Zr2PbB (R-3m)

Zr2PbB was built from Zr2GaC (R-3m) by replacing C by B, then replacing Ga by Pb.

The geometry is from r2SCAN (our DFT code, 500 eV cutoff) under symmetry constraints. Values from PBEsol (GPAW), PBEsol+SOC (our DFT code) and the machine-learned potential MACE-MPA-0 follow a separate relaxation.

Computing times, on virtual CPUs of a shared AMD EPYC server
Method | k-points | One run
r2SCAN (our DFT code) | 12×12×12 | 39 s on 1 CPU
r2SCAN (GPAW) | 12×12×12 | not given
PBEsol (GPAW) | 12×12×12 | not given
PBEsol+SOC (our DFT code) | 12×12×12 | 86 s on 1 CPU
r2SCAN+rVV10 (our DFT code) | 12×12×12 | 24 s on 1 CPU
TASK (VASP) | 12×12×12 | not given
HISS (our DFT code) | 10×10×10 | 31 s on 8 CPUs
HSE06 (our DFT code) | 10×10×10 | 33 s on 8 CPUs
MACE-MPA-0 | n/a | under 1 s on 1 CPU
One run is the wall time to compute the 4-atom cell from scratch, at fixed geometry with those k-points, plus any analysis of its bands, orbitals and charges, which differs between methods.

The Fermi velocity is from interpolated bands, which at times puts it 10 to 20% too low. The density of states is a broadened average over interpolated bands, and can be 20% or more from the value at the Fermi level itself.

The crystal is trigonal (R-3m). Its primitive cell in POSCAR format:
Zr2PbB
1.0
0.8555 -2.9082 -1.7502
-0.8555 2.9082 -1.7502
6.9467 3.0967 1.7502
B Pb Zr
1 1 2
Direct
0 0.5 0.5
0 0 0
0.4458 0.2229 0.6687
0.5542 0.7771 0.3313

Property | Method and value
Formation energy (eV/atom) | r2SCAN gives −0.596, PBEsol gives −0.545, PBEsol+SOC gives −0.545, MACE-MPA-0 gives −0.481
Volume per atom (Å³) | r2SCAN gives 20.00, PBEsol gives 19.32, PBEsol+SOC gives 19.32, MACE-MPA-0 gives 20.10
Bulk modulus (GPa) | MACE-MPA-0 gives 82
Density of states at E_F (states/eV per atom) | r2SCAN gives 0.29, PBEsol gives 0.31, PBEsol+SOC gives 0.32
Mean Fermi velocity (10⁵ m/s) | r2SCAN gives 6.5, PBEsol gives 6.0, PBEsol+SOC gives 5.6

It has no band gap in r2SCAN, and the states at the Fermi level are mainly Zr d. It has none in HISS or HSE06 either.

At 0 K, MACE-MPA-0 finds no imaginary vibration in a supercell of 64 atoms.